Relaxed structures: SrNiRuGe2

Superlattices of SrNiRuGe2 and SrNiRuSi2 were built with (001) interfaces. Each has n planes of Ge and then n of Si, and n was varied. Each stands free: its atoms and lattice relaxed, so the two kinds of layer share one in-plane lattice. The two pure crystals are given unstrained, in the same structure.

SrNiRuSiGe (Imm2), 1 + 1 superlattice, relaxed in PBEsol (Quantum ESPRESSO):
{"group": "Imm2", "cell": {"a": 4.021, "b": 4.042, "c": 10.692}, "sites": [["Ge", "2a", 0, 0, 0.37], ["Ni", "2b", 0, 0.5, 0.7451], ["Ru", "2b", 0, 0.5, 0.2465], ["Si", "2a", 0, 0, 0.6379], ["Sr", "2a", 0, 0, 0.0005]]}

SrNiRuSiGe (P-4m2), 2 + 2 superlattice, relaxed in PBEsol (Quantum ESPRESSO):
{"group": "P-4m2", "cell": {"a": 4.037, "c": 10.637}, "sites": [["Ge", "2g", 0, 0.5, 0.6223], ["Ni", "1a", 0, 0, 0], ["Ni", "1c", 0.5, 0.5, 0.5], ["Ru", "1b", 0.5, 0.5, 0], ["Ru", "1d", 0, 0, 0.5], ["Si", "2g", 0, 0.5, 0.8891], ["Sr", "2g", 0, 0.5, 0.2476]]}

SrNiRuSiGe (Imm2), 3 + 3 superlattice, relaxed in r2SCAN (VASP):
{"group": "Imm2", "cell": {"a": 4.046, "b": 4.054, "c": 33.002}, "sites": [["Ge", "2a", 0, 0, 0.4569], ["Ge", "2a", 0, 0, 0.7858], ["Ge", "2a", 0, 0, 0.8791], ["Ni", "2b", 0, 0.5, 0.2461], ["Ni", "2b", 0, 0.5, 0.5844], ["Ni", "2b", 0, 0.5, 0.9178], ["Ru", "2b", 0, 0.5, 0.0845], ["Ru", "2b", 0, 0.5, 0.4178], ["Ru", "2b", 0, 0.5, 0.7466], ["Si", "2a", 0, 0, 0.1204], ["Si", "2a", 0, 0, 0.2114], ["Si", "2a", 0, 0, 0.5492], ["Sr", "2a", 0, 0, 0.0019], ["Sr", "2a", 0, 0, 0.3324], ["Sr", "2a", 0, 0, 0.6658]]}

SrNiRuSiGe (Imm2), 3 + 3 superlattice, relaxed in PBEsol (Quantum ESPRESSO):
{"group": "Imm2", "cell": {"a": 4.03, "b": 4.037, "c": 32.037}, "sites": [["Ge", "2a", 0, 0, 0.4586], ["Ge", "2a", 0, 0, 0.787], ["Ge", "2a", 0, 0, 0.8778], ["Ni", "2b", 0, 0.5, 0.2461], ["Ni", "2b", 0, 0.5, 0.5844], ["Ni", "2b", 0, 0.5, 0.9179], ["Ru", "2b", 0, 0.5, 0.0845], ["Ru", "2b", 0, 0.5, 0.4179], ["Ru", "2b", 0, 0.5, 0.7464], ["Si", "2a", 0, 0, 0.122], ["Si", "2a", 0, 0, 0.2095], ["Si", "2a", 0, 0, 0.5477], ["Sr", "2a", 0, 0, 0.002], ["Sr", "2a", 0, 0, 0.3324], ["Sr", "2a", 0, 0, 0.6657]]}

SrNiRuSi2 (I-4m2), relaxed in PBEsol (Quantum ESPRESSO):
{"group": "I-4m2", "cell": {"a": 4.005, "c": 10.485}, "sites": [["Ni", "2c", 0, 0.5, 0.25], ["Ru", "2d", 0, 0.5, 0.75], ["Si", "4e", 0, 0, 0.3653], ["Sr", "2a", 0, 0, 0]]}
